Relaxed structures: CoNiCu3Al5

One point defect at a time was put into CoNiCu3Al5: Al-on-Co antisite; Cu vacancy (site 1 of 3). The perfect cell has 40 atoms. Its lattice was held, and the atoms relaxed.

A neutral Al-on-Co antisite in CoNiCu3Al5 (P4mm), 40-atom cell, spin-polarized, relaxed in r2SCAN:
{"group": "I4mm", "cell": {"a": 5.815, "c": 29.233}, "sites": [["Al", "2a", 0, 0, 0.9017], ["Al", "8c", 0.2388, 0.2388, 0.45], ["Al", "8c", 0.241, 0.241, 0.3522], ["Al", "8c", 0.2484, 0.2484, 0.7492], ["Al", "8c", 0.2487, 0.2487, 0.0524], ["Al", "8c", 0.2498, 0.2498, 0.1463], ["Co", "2a", 0, 0, 0.4], ["Co", "4b", 0, 0.5, 0.4001], ["Cu", "2a", 0, 0, 0.1984], ["Cu", "2a", 0, 0, 0.2982], ["Cu", "2a", 0, 0, 0.5036], ["Cu", "2a", 0, 0, 0.6981], ["Cu", "2a", 0, 0, 0.8023], ["Cu", "2a", 0, 0, 0.9984], ["Cu", "4b", 0, 0.5, 0.0006], ["Cu", "4b", 0, 0.5, 0.1979], ["Cu", "4b", 0, 0.5, 0.3008], ["Ni", "2a", 0, 0, 0.0998], ["Ni", "2a", 0, 0, 0.6], ["Ni", "4b", 0, 0.5, 0.1003]]}

A neutral Al-on-Co antisite in CoNiCu3Al5 (P4mm), 40-atom cell, spin-polarized, relaxed in PBEsol:
{"group": "I4mm", "cell": {"a": 5.789, "c": 29.344}, "sites": [["Al", "2a", 0, 0, 0.9016], ["Al", "8c", 0.2383, 0.2383, 0.4499], ["Al", "8c", 0.2396, 0.2396, 0.3523], ["Al", "8c", 0.2478, 0.2478, 0.7493], ["Al", "8c", 0.2486, 0.2486, 0.0522], ["Al", "8c", 0.2496, 0.2496, 0.1463], ["Co", "2a", 0, 0, 0.4003], ["Co", "4b", 0, 0.5, 0.4001], ["Cu", "2a", 0, 0, 0.1987], ["Cu", "2a", 0, 0, 0.2976], ["Cu", "2a", 0, 0, 0.504], ["Cu", "2a", 0, 0, 0.6979], ["Cu", "2a", 0, 0, 0.8029], ["Cu", "2a", 0, 0, 0.9983], ["Cu", "4b", 0, 0.5, 0.0005], ["Cu", "4b", 0, 0.5, 0.1978], ["Cu", "4b", 0, 0.5, 0.3009], ["Ni", "2a", 0, 0, 0.0996], ["Ni", "2a", 0, 0, 0.5999], ["Ni", "4b", 0, 0.5, 0.1002]]}

A neutral Al-on-Co antisite in CoNiCu3Al5 (P4mm), 40-atom cell, spin-polarized, relaxed in r2SCAN+rVV10:
{"group": "I4mm", "cell": {"a": 5.801, "c": 29.169}, "sites": [["Al", "2a", 0, 0, 0.9017], ["Al", "8c", 0.2389, 0.2389, 0.45], ["Al", "8c", 0.2411, 0.2411, 0.3521], ["Al", "8c", 0.2485, 0.2485, 0.7492], ["Al", "8c", 0.2487, 0.2487, 0.0523], ["Al", "8c", 0.2498, 0.2498, 0.1464], ["Co", "2a", 0, 0, 0.4], ["Co", "4b", 0, 0.5, 0.4001], ["Cu", "2a", 0, 0, 0.1984], ["Cu", "2a", 0, 0, 0.2982], ["Cu", "2a", 0, 0, 0.5036], ["Cu", "2a", 0, 0, 0.6981], ["Cu", "2a", 0, 0, 0.8022], ["Cu", "2a", 0, 0, 0.9985], ["Cu", "4b", 0, 0.5, 0.0006], ["Cu", "4b", 0, 0.5, 0.1979], ["Cu", "4b", 0, 0.5, 0.3008], ["Ni", "2a", 0, 0, 0.0998], ["Ni", "2a", 0, 0, 0.6], ["Ni", "4b", 0, 0.5, 0.1003]]}

A neutral Cu vacancy (site 1 of 3) in CoNiCu3Al5 (P4mm), 40-atom cell, spin-polarized, relaxed in r2SCAN:
{"group": "I4mm", "cell": {"a": 5.815, "c": 29.233}, "sites": [["Al", "8c", 0.2422, 0.2422, 0.7521], ["Al", "8c", 0.2432, 0.2432, 0.8528], ["Al", "8c", 0.2473, 0.2473, 0.1472], ["Al", "8c", 0.2482, 0.2482, 0.4462], ["Al", "8c", 0.2491, 0.2491, 0.5515], ["Co", "2a", 0, 0, 0.3981], ["Co", "2a", 0, 0, 0.9017], ["Co", "4b", 0, 0.5, 0.3989], ["Cu", "2a", 0, 0, 0.202], ["Cu", "2a", 0, 0, 0.3021], ["Cu", "2a", 0, 0, 0.4987], ["Cu", "2a", 0, 0, 0.6982], ["Cu", "2a", 0, 0, 0.9984], ["Cu", "4b", 0, 0.5, 0.1993], ["Cu", "4b", 0, 0.5, 0.3018], ["Cu", "4b", 0, 0.5, 0.499], ["Ni", "2a", 0, 0, 0.0994], ["Ni", "2a", 0, 0, 0.6016], ["Ni", "4b", 0, 0.5, 0.1001]]}

A neutral Cu vacancy (site 1 of 3) in CoNiCu3Al5 (P4mm), 40-atom cell, spin-polarized, relaxed in PBEsol:
{"group": "I4mm", "cell": {"a": 5.789, "c": 29.344}, "sites": [["Al", "8c", 0.2416, 0.2416, 0.7524], ["Al", "8c", 0.243, 0.243, 0.8526], ["Al", "8c", 0.247, 0.247, 0.1473], ["Al", "8c", 0.248, 0.248, 0.4461], ["Al", "8c", 0.2492, 0.2492, 0.5515], ["Co", "2a", 0, 0, 0.3978], ["Co", "2a", 0, 0, 0.9017], ["Co", "4b", 0, 0.5, 0.3987], ["Cu", "2a", 0, 0, 0.2024], ["Cu", "2a", 0, 0, 0.302], ["Cu", "2a", 0, 0, 0.4988], ["Cu", "2a", 0, 0, 0.6982], ["Cu", "2a", 0, 0, 0.9983], ["Cu", "4b", 0, 0.5, 0.1994], ["Cu", "4b", 0, 0.5, 0.3019], ["Cu", "4b", 0, 0.5, 0.499], ["Ni", "2a", 0, 0, 0.0993], ["Ni", "2a", 0, 0, 0.6017], ["Ni", "4b", 0, 0.5, 0.1001]]}

A neutral Cu vacancy (site 1 of 3) in CoNiCu3Al5 (P4mm), 40-atom cell, spin-polarized, relaxed in r2SCAN+rVV10:
{"group": "I4mm", "cell": {"a": 5.801, "c": 29.169}, "sites": [["Al", "8c", 0.2421, 0.2421, 0.7522], ["Al", "8c", 0.243, 0.243, 0.8527], ["Al", "8c", 0.2473, 0.2473, 0.1472], ["Al", "8c", 0.2481, 0.2481, 0.4463], ["Al", "8c", 0.2491, 0.2491, 0.5515], ["Co", "2a", 0, 0, 0.398], ["Co", "2a", 0, 0, 0.9017], ["Co", "4b", 0, 0.5, 0.3989], ["Cu", "2a", 0, 0, 0.202], ["Cu", "2a", 0, 0, 0.3021], ["Cu", "2a", 0, 0, 0.4987], ["Cu", "2a", 0, 0, 0.6982], ["Cu", "2a", 0, 0, 0.9984], ["Cu", "4b", 0, 0.5, 0.1994], ["Cu", "4b", 0, 0.5, 0.3018], ["Cu", "4b", 0, 0.5, 0.499], ["Ni", "2a", 0, 0, 0.0994], ["Ni", "2a", 0, 0, 0.6016], ["Ni", "4b", 0, 0.5, 0.1001]]}
